Relaxed structures: Al2NP

Biaxial strain was applied to Al2NP in the (0001) plane. Positive strain is tensile. Indices refer to the conventional cell of the ordered crystal (R3m). The atoms and the rest of the lattice relaxed, so that the only stress is the imposed one.

Al2NP (R3m), relaxed in rev-vdW-DF2 (Quantum ESPRESSO):
{"group": "R3m", "cell": {"a": 3.479, "c": 17.489}, "sites": [["Al", "3a", 0, 0, 0.4533], ["Al", "3a", 0, 0, 0.9261], ["N", "3a", 0, 0, 0.5626], ["P", "3a", 0, 0, 0.0607]]}

Al2NP (R3m), relaxed in SCAN+rVV10 (VASP):
{"group": "R3m", "cell": {"a": 3.451, "c": 17.328}, "sites": [["Al", "3a", 0, 0, 0.0738], ["Al", "3a", 0, 0, 0.5468], ["N", "3a", 0, 0, 0.4376], ["P", "3a", 0, 0, 0.9392]]}

Al2NP (R3m), relaxed in HSE06+D3(BJ) (VASP):
{"group": "R3m", "cell": {"a": 3.416, "c": 17.21}, "sites": [["Al", "3a", 0, 0, 0.0739], ["Al", "3a", 0, 0, 0.5466], ["N", "3a", 0, 0, 0.4372], ["P", "3a", 0, 0, 0.9396]]}

Al2NP (R3m), -1.2% biaxial strain in the (0001) plane, relaxed in r2SCAN+D3(BJ) (VASP):
{"group": "R3m", "cell": {"a": 3.401, "c": 17.387}, "sites": [["Al", "3a", 0, 0, 0.0912], ["Al", "3a", 0, 0, 0.6186], ["N", "3a", 0, 0, 0.7274], ["P", "3a", 0, 0, 0.2249]]}

Al2NP (R3m), -1.2% biaxial strain in the (0001) plane, relaxed in rev-vdW-DF2 (Quantum ESPRESSO):
{"group": "R3m", "cell": {"a": 3.437, "c": 17.576}, "sites": [["Al", "3a", 0, 0, 0.4538], ["Al", "3a", 0, 0, 0.9263], ["N", "3a", 0, 0, 0.5625], ["P", "3a", 0, 0, 0.0601]]}

Al2NP (R3m), -1.2% biaxial strain in the (0001) plane, relaxed in LDA (VASP):
{"group": "R3m", "cell": {"a": 3.381, "c": 17.463}, "sites": [["Al", "3a", 0, 0, 0.3804], ["Al", "3a", 0, 0, 0.9093], ["N", "3a", 0, 0, 0.2723], ["P", "3a", 0, 0, 0.7758]]}

Al2NP (R3m), -1.2% biaxial strain in the (0001) plane, relaxed in SCAN+rVV10 (VASP):
{"group": "R3m", "cell": {"a": 3.409, "c": 17.41}, "sites": [["Al", "3a", 0, 0, 0.0913], ["Al", "3a", 0, 0, 0.6185], ["N", "3a", 0, 0, 0.7273], ["P", "3a", 0, 0, 0.2251]]}

Al2NP (R3m), -1.2% biaxial strain in the (0001) plane, relaxed in r2SCAN+rVV10 (VASP):
{"group": "R3m", "cell": {"a": 3.41, "c": 17.425}, "sites": [["Al", "3a", 0, 0, 0.4537], ["Al", "3a", 0, 0, 0.9263], ["N", "3a", 0, 0, 0.5625], ["P", "3a", 0, 0, 0.0601]]}

Al2NP (R3m), -1.2% biaxial strain in the (0001) plane, relaxed in HSE06+D3(BJ) (VASP):
{"group": "R3m", "cell": {"a": 3.376, "c": 17.29}, "sites": [["Al", "3a", 0, 0, 0.0737], ["Al", "3a", 0, 0, 0.5461], ["N", "3a", 0, 0, 0.4373], ["P", "3a", 0, 0, 0.9402]]}

Al2NP (R3m), -1.2% biaxial strain in the (0001) plane, relaxed in vdW-DF-C09 (SIESTA):
{"group": "R3m", "cell": {"a": 3.439, "c": 17.619}, "sites": [["Al", "3a", 0, 0, 0.4542], ["Al", "3a", 0, 0, 0.926], ["N", "3a", 0, 0, 0.5629], ["P", "3a", 0, 0, 0.0597]]}

Al2NP (R3m), -2.4% biaxial strain in the (0001) plane, relaxed in r2SCAN+D3(BJ) (VASP):
{"group": "R3m", "cell": {"a": 3.36, "c": 17.488}, "sites": [["Al", "3a", 0, 0, 0.0914], ["Al", "3a", 0, 0, 0.6192], ["N", "3a", 0, 0, 0.7273], ["P", "3a", 0, 0, 0.2243]]}

Al2NP (R3m), -2.4% biaxial strain in the (0001) plane, relaxed in rev-vdW-DF2 (Quantum ESPRESSO):
{"group": "R3m", "cell": {"a": 3.396, "c": 17.699}, "sites": [["Al", "3a", 0, 0, 0.0912], ["Al", "3a", 0, 0, 0.6195], ["N", "3a", 0, 0, 0.7274], ["P", "3a", 0, 0, 0.2241]]}

Al2NP (R3m), -2.4% biaxial strain in the (0001) plane, relaxed in SCAN+rVV10 (VASP):
{"group": "R3m", "cell": {"a": 3.368, "c": 17.507}, "sites": [["Al", "3a", 0, 0, 0.0914], ["Al", "3a", 0, 0, 0.6192], ["N", "3a", 0, 0, 0.7272], ["P", "3a", 0, 0, 0.2244]]}

Al2NP (R3m), -3.6% biaxial strain in the (0001) plane, relaxed in r2SCAN+D3(BJ) (VASP):
{"group": "R3m", "cell": {"a": 3.319, "c": 17.6}, "sites": [["Al", "3a", 0, 0, 0.4551], ["Al", "3a", 0, 0, 0.9266], ["N", "3a", 0, 0, 0.5624], ["P", "3a", 0, 0, 0.0586]]}

Al2NP (R3m), -3.6% biaxial strain in the (0001) plane, relaxed in rev-vdW-DF2 (Quantum ESPRESSO):
{"group": "R3m", "cell": {"a": 3.354, "c": 17.789}, "sites": [["Al", "3a", 0, 0, 0.0915], ["Al", "3a", 0, 0, 0.6199], ["N", "3a", 0, 0, 0.7273], ["P", "3a", 0, 0, 0.2235]]}

Al2NP (R3m), -3.6% biaxial strain in the (0001) plane, relaxed in LDA (VASP):
{"group": "R3m", "cell": {"a": 3.298, "c": 17.771}, "sites": [["Al", "3a", 0, 0, 0.4566], ["Al", "3a", 0, 0, 0.9259], ["N", "3a", 0, 0, 0.5627], ["P", "3a", 0, 0, 0.0574]]}

Al2NP (R3m), -3.6% biaxial strain in the (0001) plane, relaxed in SCAN+rVV10 (VASP):
{"group": "R3m", "cell": {"a": 3.327, "c": 17.614}, "sites": [["Al", "3a", 0, 0, 0.3801], ["Al", "3a", 0, 0, 0.9086], ["N", "3a", 0, 0, 0.2728], ["P", "3a", 0, 0, 0.7764]]}

Al2NP (R3m), -3.6% biaxial strain in the (0001) plane, relaxed in r2SCAN+rVV10 (VASP):
{"group": "R3m", "cell": {"a": 3.328, "c": 17.638}, "sites": [["Al", "3a", 0, 0, 0.0915], ["Al", "3a", 0, 0, 0.6199], ["N", "3a", 0, 0, 0.7272], ["P", "3a", 0, 0, 0.2236]]}

Al2NP (R3m), -3.6% biaxial strain in the (0001) plane, relaxed in HSE06+D3(BJ) (VASP):
{"group": "R3m", "cell": {"a": 3.294, "c": 17.487}, "sites": [["Al", "3a", 0, 0, 0.0732], ["Al", "3a", 0, 0, 0.5451], ["N", "3a", 0, 0, 0.4376], ["P", "3a", 0, 0, 0.9414]]}

Al2NP (R3m), -3.6% biaxial strain in the (0001) plane, relaxed in vdW-DF-C09 (SIESTA):
{"group": "R3m", "cell": {"a": 3.355, "c": 17.872}, "sites": [["Al", "3a", 0, 0, 0.0738], ["Al", "3a", 0, 0, 0.5443], ["N", "3a", 0, 0, 0.4373], ["P", "3a", 0, 0, 0.9419]]}

Al2NP (R3m), -3.6% biaxial strain in the (0001) plane, other dimensions held, relaxed in r2SCAN+D3(BJ) (VASP):
{"group": "R3m", "cell": {"a": 3.319, "c": 17.303}, "sites": [["Al", "3a", 0, 0, 0.4548], ["Al", "3a", 0, 0, 0.9263], ["N", "3a", 0, 0, 0.5629], ["P", "3a", 0, 0, 0.0588]]}

Al2NP (R3m), -3.6% biaxial strain in the (0001) plane, other dimensions held, relaxed in rev-vdW-DF2 (Quantum ESPRESSO):
{"group": "R3m", "cell": {"a": 3.354, "c": 17.489}, "sites": [["Al", "3a", 0, 0, 0.0911], ["Al", "3a", 0, 0, 0.6197], ["N", "3a", 0, 0, 0.7278], ["P", "3a", 0, 0, 0.2236]]}

Al2NP (R3m), -3.6% biaxial strain in the (0001) plane, other dimensions held, relaxed in LDA (VASP):
{"group": "R3m", "cell": {"a": 3.298, "c": 17.359}, "sites": [["Al", "3a", 0, 0, 0.4559], ["Al", "3a", 0, 0, 0.9257], ["N", "3a", 0, 0, 0.5633], ["P", "3a", 0, 0, 0.0578]]}

Al2NP (R3m), -3.6% biaxial strain in the (0001) plane, other dimensions held, relaxed in SCAN+rVV10 (VASP):
{"group": "R3m", "cell": {"a": 3.327, "c": 17.327}, "sites": [["Al", "3a", 0, 0, 0.3803], ["Al", "3a", 0, 0, 0.9089], ["N", "3a", 0, 0, 0.2722], ["P", "3a", 0, 0, 0.7764]]}

Al2NP (R3m), -3.6% biaxial strain in the (0001) plane, other dimensions held, relaxed in r2SCAN+rVV10 (VASP):
{"group": "R3m", "cell": {"a": 3.328, "c": 17.34}, "sites": [["Al", "3a", 0, 0, 0.0911], ["Al", "3a", 0, 0, 0.6197], ["N", "3a", 0, 0, 0.7277], ["P", "3a", 0, 0, 0.2237]]}

Al2NP (R3m), -3.6% biaxial strain in the (0001) plane, other dimensions held, relaxed in HSE06+D3(BJ) (VASP):
{"group": "R3m", "cell": {"a": 3.294, "c": 17.21}, "sites": [["Al", "3a", 0, 0, 0.0737], ["Al", "3a", 0, 0, 0.5452], ["N", "3a", 0, 0, 0.437], ["P", "3a", 0, 0, 0.9414]]}

Al2NP (R3m), -3.6% biaxial strain in the (0001) plane, other dimensions held, relaxed in vdW-DF-C09 (SIESTA):
{"group": "R3m", "cell": {"a": 3.355, "c": 17.507}, "sites": [["Al", "3a", 0, 0, 0.3802], ["Al", "3a", 0, 0, 0.9091], ["N", "3a", 0, 0, 0.2719], ["P", "3a", 0, 0, 0.7766]]}
